Relaxed structures: Pd2Co7Sn3

In Pd2Co7Sn3, every Co atom was replaced by Ni, In or Au. Each began in the structure of Pd2Co7Sn3, and the atoms and the lattice relaxed within its symmetry.

Pd2Au7Sn3 (P3m1), held on the lattice of Pd2Co7Sn3, relaxed in PBEsol (VASP):
{"group": "P3m1", "cell": {"a": 4.21, "c": 10.462}, "sites": [["Au", "1a", 0, 0, 0.4096], ["Au", "1a", 0, 0, 0.9185], ["Au", "1b", "1/3", "2/3", 0.5009], ["Au", "1b", "1/3", "2/3", 0.7551], ["Au", "1c", "2/3", "1/3", 0.0834], ["Au", "1c", "2/3", "1/3", 0.5793], ["Au", "1c", "2/3", "1/3", 0.8328], ["Pd", "1a", 0, 0, 0.1651], ["Pd", "1b", "1/3", "2/3", 0.2544], ["Sn", "1a", 0, 0, 0.6646], ["Sn", "1b", "1/3", "2/3", 0.0125], ["Sn", "1c", "2/3", "1/3", 0.324]]}
